Relaxed structures: MgPtNiAl

In MgPtNiAl, every Pt atom was replaced by Cu, Ru or Ag. Each began in the structure of MgPtNiAl, and the atoms and the lattice relaxed within its symmetry.

MgPtNiAl (F-43m), relaxed in LAK (VASP):
{"group": "F-43m", "cell": {"a": 6.073}, "sites": [["Al", "4b", 0, 0, 0.5], ["Mg", "4a", 0, 0, 0], ["Ni", "4c", 0.25, 0.25, 0.25], ["Pt", "4d", 0.25, 0.25, 0.75]]}

MgPtNiAl (F-43m), relaxed in HISS (our DFT code):
{"group": "F-43m", "cell": {"a": 6.025}, "sites": [["Al", "4b", 0, 0, 0.5], ["Mg", "4a", 0, 0, 0], ["Ni", "4c", 0.25, 0.25, 0.25], ["Pt", "4d", 0.25, 0.25, 0.75]]}

MgPtNiAl (F-43m), relaxed in HSE06 (our DFT code):
{"group": "F-43m", "cell": {"a": 6.043}, "sites": [["Al", "4b", 0, 0, 0.5], ["Mg", "4a", 0, 0, 0], ["Ni", "4c", 0.25, 0.25, 0.25], ["Pt", "4d", 0.25, 0.25, 0.75]]}

MgCuNiAl (F-43m), relaxed in PBEsol (our DFT code):
{"group": "F-43m", "cell": {"a": 5.939}, "sites": [["Al", "4b", 0, 0, 0.5], ["Cu", "4d", 0.25, 0.25, 0.75], ["Mg", "4a", 0, 0, 0], ["Ni", "4c", 0.25, 0.25, 0.25]]}

MgCuNiAl (F-43m), relaxed in LDA (VASP):
{"group": "F-43m", "cell": {"a": 5.877}, "sites": [["Al", "4b", 0, 0, 0.5], ["Cu", "4d", 0.25, 0.25, 0.75], ["Mg", "4a", 0, 0, 0], ["Ni", "4c", 0.25, 0.25, 0.25]]}

MgCuNiAl (F-43m), relaxed in LAK (VASP):
{"group": "F-43m", "cell": {"a": 6.005}, "sites": [["Al", "4b", 0, 0, 0.5], ["Cu", "4d", 0.25, 0.25, 0.75], ["Mg", "4a", 0, 0, 0], ["Ni", "4c", 0.25, 0.25, 0.25]]}

MgCuNiAl (F-43m), relaxed in HISS (our DFT code):
{"group": "F-43m", "cell": {"a": 5.964}, "sites": [["Al", "4b", 0, 0, 0.5], ["Cu", "4d", 0.25, 0.25, 0.75], ["Mg", "4a", 0, 0, 0], ["Ni", "4c", 0.25, 0.25, 0.25]]}

MgCuNiAl (F-43m), relaxed in HSE06 (our DFT code):
{"group": "F-43m", "cell": {"a": 5.981}, "sites": [["Al", "4b", 0, 0, 0.5], ["Cu", "4d", 0.25, 0.25, 0.75], ["Mg", "4a", 0, 0, 0], ["Ni", "4c", 0.25, 0.25, 0.25]]}

MgRuNiAl (F-43m), relaxed in LDA (VASP):
{"group": "F-43m", "cell": {"a": 5.894}, "sites": [["Al", "4b", 0, 0, 0.5], ["Mg", "4a", 0, 0, 0], ["Ni", "4c", 0.25, 0.25, 0.25], ["Ru", "4d", 0.25, 0.25, 0.75]]}

MgRuNiAl (F-43m), relaxed in LAK (VASP):
{"group": "F-43m", "cell": {"a": 6.004}, "sites": [["Al", "4b", 0, 0, 0.5], ["Mg", "4a", 0, 0, 0], ["Ni", "4c", 0.25, 0.25, 0.25], ["Ru", "4d", 0.25, 0.25, 0.75]]}

MgRuNiAl (F-43m), relaxed in HISS (our DFT code):
{"group": "F-43m", "cell": {"a": 5.913}, "sites": [["Al", "4b", 0, 0, 0.5], ["Mg", "4a", 0, 0, 0], ["Ni", "4c", 0.25, 0.25, 0.25], ["Ru", "4d", 0.25, 0.25, 0.75]]}

MgRuNiAl (F-43m), relaxed in HSE06 (our DFT code):
{"group": "F-43m", "cell": {"a": 5.939}, "sites": [["Al", "4b", 0, 0, 0.5], ["Mg", "4a", 0, 0, 0], ["Ni", "4c", 0.25, 0.25, 0.25], ["Ru", "4d", 0.25, 0.25, 0.75]]}

MgAgNiAl (F-43m), relaxed in PBEsol (our DFT code):
{"group": "F-43m", "cell": {"a": 6.149}, "sites": [["Ag", "4d", 0.25, 0.25, 0.75], ["Al", "4b", 0, 0, 0.5], ["Mg", "4a", 0, 0, 0], ["Ni", "4c", 0.25, 0.25, 0.25]]}

MgAgNiAl (F-43m), relaxed in LDA (VASP):
{"group": "F-43m", "cell": {"a": 6.084}, "sites": [["Ag", "4d", 0.25, 0.25, 0.75], ["Al", "4b", 0, 0, 0.5], ["Mg", "4a", 0, 0, 0], ["Ni", "4c", 0.25, 0.25, 0.25]]}

MgAgNiAl (F-43m), relaxed in LAK (VASP):
{"group": "F-43m", "cell": {"a": 6.25}, "sites": [["Ag", "4d", 0.25, 0.25, 0.75], ["Al", "4b", 0, 0, 0.5], ["Mg", "4a", 0, 0, 0], ["Ni", "4c", 0.25, 0.25, 0.25]]}

MgAgNiAl (F-43m), relaxed in HISS (our DFT code):
{"group": "F-43m", "cell": {"a": 6.18}, "sites": [["Ag", "4d", 0.25, 0.25, 0.75], ["Al", "4b", 0, 0, 0.5], ["Mg", "4a", 0, 0, 0], ["Ni", "4c", 0.25, 0.25, 0.25]]}

MgAgNiAl (F-43m), relaxed in HSE06 (our DFT code):
{"group": "F-43m", "cell": {"a": 6.193}, "sites": [["Ag", "4d", 0.25, 0.25, 0.75], ["Al", "4b", 0, 0, 0.5], ["Mg", "4a", 0, 0, 0], ["Ni", "4c", 0.25, 0.25, 0.25]]}

MgCuNiAl (F-43m), held on the lattice of MgPtNiAl, spin-polarized, relaxed in r2SCAN (our DFT code):
{"group": "F-43m", "cell": {"a": 6.036}, "sites": [["Al", "4b", 0, 0, 0.5], ["Cu", "4d", 0.25, 0.25, 0.75], ["Mg", "4a", 0, 0, 0], ["Ni", "4c", 0.25, 0.25, 0.25]]}

MgCuNiAl (F-43m), held on the lattice of MgPtNiAl, spin-polarized, relaxed in PBEsol (our DFT code):
{"group": "F-43m", "cell": {"a": 6.026}, "sites": [["Al", "4b", 0, 0, 0.5], ["Cu", "4d", 0.25, 0.25, 0.75], ["Mg", "4a", 0, 0, 0], ["Ni", "4c", 0.25, 0.25, 0.25]]}

MgCuNiAl (F-43m), held on the lattice of MgPtNiAl, spin-polarized, relaxed in LDA (VASP):
{"group": "F-43m", "cell": {"a": 5.978}, "sites": [["Al", "4b", 0, 0, 0.5], ["Cu", "4d", 0.25, 0.25, 0.75], ["Mg", "4a", 0, 0, 0], ["Ni", "4c", 0.25, 0.25, 0.25]]}

MgCuNiAl (F-43m), held on the lattice of MgPtNiAl, spin-polarized, relaxed in LAK (VASP):
{"group": "F-43m", "cell": {"a": 6.073}, "sites": [["Al", "4b", 0, 0, 0.5], ["Cu", "4d", 0.25, 0.25, 0.75], ["Mg", "4a", 0, 0, 0], ["Ni", "4c", 0.25, 0.25, 0.25]]}
